Relaxed structures: ScGa3

In ScGa3, every Ga atom was replaced by Al or In. Each began in the structure of ScGa3, and the atoms and the lattice relaxed within its symmetry.

ScIn3 (Pm-3m), relaxed in PBE (VASP):
{"group": "Pm-3m", "cell": {"a": 4.541}, "sites": [["In", "3c", 0, 0.5, 0.5], ["Sc", "1a", 0, 0, 0]]}

ScAl3 (Pm-3m), held on the lattice of ScGa3, relaxed in PBE (VASP):
{"group": "Pm-3m", "cell": {"a": 4.124}, "sites": [["Al", "3c", 0, 0.5, 0.5], ["Sc", "1a", 0, 0, 0]]}

ScAl3 (Pm-3m), held on the lattice of ScGa3, relaxed in r2SCAN (GPAW):
{"group": "Pm-3m", "cell": {"a": 4.079}, "sites": [["Al", "3c", 0, 0.5, 0.5], ["Sc", "1a", 0, 0, 0]]}

ScAl3 (Pm-3m), held on the lattice of ScGa3, relaxed in LDA (SIESTA):
{"group": "Pm-3m", "cell": {"a": 4.008}, "sites": [["Al", "3c", 0, 0.5, 0.5], ["Sc", "1a", 0, 0, 0]]}
